Trigonal AgInSn2 from first principles

This crystal was derived from AuInSn2 (P-3m1; itself made from AuSn by substitution) by replacing Au by Ag.

How was it computed?
Structure relaxed by PBEsol in the program GPAW. Relaxed separately: the machine-learned potential PET-OMat-S.

Computing times, on virtual CPUs of a shared server
Method | k-points | One run
PBEsol (GPAW) | 10×10×7 | 2.5 min on 2 CPUs
r2SCAN+D3(BJ) (VASP) | 10×10×7 | not given
PET-OMat-S | n/a | under 1 s on 1 CPU
One run is the wall time to compute the 4-atom cell from scratch, at fixed geometry with those k-points, plus any analysis of its bands, orbitals and charges, which differs between methods.

The density of states is a broadened average over interpolated bands, and can be 20% or more from the value at the Fermi level itself. The Fermi velocity is from interpolated bands, which at times puts it 10 to 20% too low.

Where are the atoms?
The crystal is trigonal (P-3m1). Its primitive cell in extended XYZ format, in Å:
4
Lattice="4.5245 0 0 -2.2622 3.9183 0 0 0 5.7051" pbc="T T T"
In 0 0 0
Sn 2.262 1.306 3.999
Sn 0 2.612 1.706
Ag 0 0 2.853

What does the calculation predict?
Formation energy (eV/atom): PBEsol gives 0.026, PET-OMat-S gives 0.063
Volume per atom (Å³): PBEsol gives 25.29, PET-OMat-S gives 27.42
Density of states at E_F (states/eV per atom): PBEsol gives 0.39
Mean Fermi velocity (10⁵ m/s): PBEsol gives 8.9

It has no band gap in PBEsol.

What is known of its stability?
At 0 K, PET-OMat-S finds almost no stiffness against one strain. In PBEsol it is unstable against its elements.